Relaxed structures: CaRhCoP2

In CaRhCoP2, every Ca atom was replaced by Sr, Y or Ba. Each began in the structure of CaRhCoP2, and the atoms and the lattice relaxed within its symmetry.

CaRhCoP2 (I-4m2), spin-polarized, relaxed in LDA (VASP):
{"group": "I-4m2", "cell": {"a": 3.859, "c": 9.494}, "sites": [["Ca", "2a", 0, 0, 0], ["Co", "2c", 0, 0.5, 0.25], ["P", "4e", 0, 0, 0.3801], ["Rh", "2d", 0, 0.5, 0.75]]}

CaRhCoP2 (I-4m2), spin-polarized, relaxed in MS-PBEl (VASP):
{"group": "I-4m2", "cell": {"a": 3.971, "c": 9.562}, "sites": [["Ca", "2a", 0, 0, 0], ["Co", "2c", 0, 0.5, 0.25], ["P", "4e", 0, 0, 0.3765], ["Rh", "2d", 0, 0.5, 0.75]]}

CaRhCoP2 (I-4m2), spin-polarized, relaxed in HSE06 (our DFT code):
{"group": "I-4m2", "cell": {"a": 3.989, "c": 9.419}, "sites": [["Ca", "2a", 0, 0, 0], ["Co", "2c", 0, 0.5, 0.25], ["P", "4e", 0, 0, 0.3761], ["Rh", "2d", 0, 0.5, 0.75]]}

SrRhCoP2 (I-4m2), relaxed in PBEsol (our DFT code):
{"group": "I-4m2", "cell": {"a": 3.798, "c": 11.706}, "sites": [["Co", "2c", 0, 0.5, 0.25], ["P", "4e", 0, 0, 0.3567], ["Rh", "2d", 0, 0.5, 0.75], ["Sr", "2a", 0, 0, 0]]}

SrRhCoP2 (I-4m2), relaxed in LDA (VASP):
{"group": "I-4m2", "cell": {"a": 3.773, "c": 11.621}, "sites": [["Co", "2c", 0, 0.5, 0.25], ["P", "4e", 0, 0, 0.3575], ["Rh", "2d", 0, 0.5, 0.75], ["Sr", "2a", 0, 0, 0]]}

SrRhCoP2 (I-4m2), relaxed in MS-PBEl (VASP):
{"group": "I-4m2", "cell": {"a": 3.805, "c": 12.106}, "sites": [["Co", "2c", 0, 0.5, 0.25], ["P", "4e", 0, 0, 0.355], ["Rh", "2d", 0, 0.5, 0.75], ["Sr", "2a", 0, 0, 0]]}

SrRhCoP2 (I-4m2), relaxed in HSE06 (our DFT code):
{"group": "I-4m2", "cell": {"a": 3.784, "c": 11.935}, "sites": [["Co", "2c", 0, 0.5, 0.25], ["P", "4e", 0, 0, 0.3551], ["Rh", "2d", 0, 0.5, 0.75], ["Sr", "2a", 0, 0, 0]]}

YRhCoP2 (I-4m2), spin-polarized, not the ground state, relaxed in PBEsol (our DFT code):
{"group": "I-4m2", "cell": {"a": 3.868, "c": 9.554}, "sites": [["Co", "2c", 0, 0.5, 0.25], ["P", "4e", 0, 0, 0.3816], ["Rh", "2d", 0, 0.5, 0.75], ["Y", "2a", 0, 0, 0]]}

YRhCoP2 (I-4m2), spin-polarized, not the ground state, relaxed in LDA (VASP):
{"group": "I-4m2", "cell": {"a": 3.834, "c": 9.535}, "sites": [["Co", "2c", 0, 0.5, 0.25], ["P", "4e", 0, 0, 0.3827], ["Rh", "2d", 0, 0.5, 0.75], ["Y", "2a", 0, 0, 0]]}

YRhCoP2 (I-4m2), spin-polarized, not the ground state, relaxed in MS-PBEl (VASP):
{"group": "I-4m2", "cell": {"a": 3.946, "c": 9.504}, "sites": [["Co", "2c", 0, 0.5, 0.25], ["P", "4e", 0, 0, 0.3792], ["Rh", "2d", 0, 0.5, 0.75], ["Y", "2a", 0, 0, 0]]}

YRhCoP2 (I-4m2), spin-polarized, not the ground state, relaxed in HSE06 (our DFT code):
{"group": "I-4m2", "cell": {"a": 3.954, "c": 9.52}, "sites": [["Co", "2c", 0, 0.5, 0.25], ["P", "4e", 0, 0, 0.3797], ["Rh", "2d", 0, 0.5, 0.75], ["Y", "2a", 0, 0, 0]]}

BaRhCoP2 (I-4m2), relaxed in LDA (VASP):
{"group": "I-4m2", "cell": {"a": 3.778, "c": 12.472}, "sites": [["Ba", "2a", 0, 0, 0], ["Co", "2c", 0, 0.5, 0.25], ["P", "4e", 0, 0, 0.3496], ["Rh", "2d", 0, 0.5, 0.75]]}

BaRhCoP2 (I-4m2), relaxed in MS-PBEl (VASP):
{"group": "I-4m2", "cell": {"a": 3.82, "c": 12.818}, "sites": [["Ba", "2a", 0, 0, 0], ["Co", "2c", 0, 0.5, 0.25], ["P", "4e", 0, 0, 0.3482], ["Rh", "2d", 0, 0.5, 0.75]]}

BaRhCoP2 (I-4m2), relaxed in HSE06 (our DFT code):
{"group": "I-4m2", "cell": {"a": 3.8, "c": 12.706}, "sites": [["Ba", "2a", 0, 0, 0], ["Co", "2c", 0, 0.5, 0.25], ["P", "4e", 0, 0, 0.3475], ["Rh", "2d", 0, 0.5, 0.75]]}

YRhCoP2 (I-4m2), held on the lattice of CaRhCoP2, spin-polarized, relaxed in r2SCAN (our DFT code):
{"group": "I-4m2", "cell": {"a": 3.964, "c": 9.545}, "sites": [["Co", "2c", 0, 0.5, 0.25], ["P", "4e", 0, 0, 0.378], ["Rh", "2d", 0, 0.5, 0.75], ["Y", "2a", 0, 0, 0]]}

YRhCoP2 (I-4m2), held on the lattice of CaRhCoP2, spin-polarized, relaxed in PBEsol (our DFT code):
{"group": "I-4m2", "cell": {"a": 3.892, "c": 9.548}, "sites": [["Co", "2c", 0, 0.5, 0.25], ["P", "4e", 0, 0, 0.3807], ["Rh", "2d", 0, 0.5, 0.75], ["Y", "2a", 0, 0, 0]]}

YRhCoP2 (I-4m2), held on the lattice of CaRhCoP2, spin-polarized, relaxed in LDA (VASP) (doubtful):
{"group": "I-4m2", "cell": {"a": 3.859, "c": 9.494}, "sites": [["Co", "2c", 0, 0.5, 0.25], ["P", "4e", 0, 0, 0.3821], ["Rh", "2d", 0, 0.5, 0.75], ["Y", "2a", 0, 0, 0]]}

YRhCoP2 (I-4m2), held on the lattice of CaRhCoP2, spin-polarized, relaxed in MS-PBEl (VASP):
{"group": "I-4m2", "cell": {"a": 3.971, "c": 9.562}, "sites": [["Co", "2c", 0, 0.5, 0.25], ["P", "4e", 0, 0, 0.3785], ["Rh", "2d", 0, 0.5, 0.75], ["Y", "2a", 0, 0, 0]]}

YRhCoP2 (I-4m2), held on the lattice of CaRhCoP2, spin-polarized, relaxed in HSE06 (our DFT code):
{"group": "I-4m2", "cell": {"a": 3.989, "c": 9.419}, "sites": [["Co", "2c", 0, 0.5, 0.25], ["P", "4e", 0, 0, 0.3791], ["Rh", "2d", 0, 0.5, 0.75], ["Y", "2a", 0, 0, 0]]}
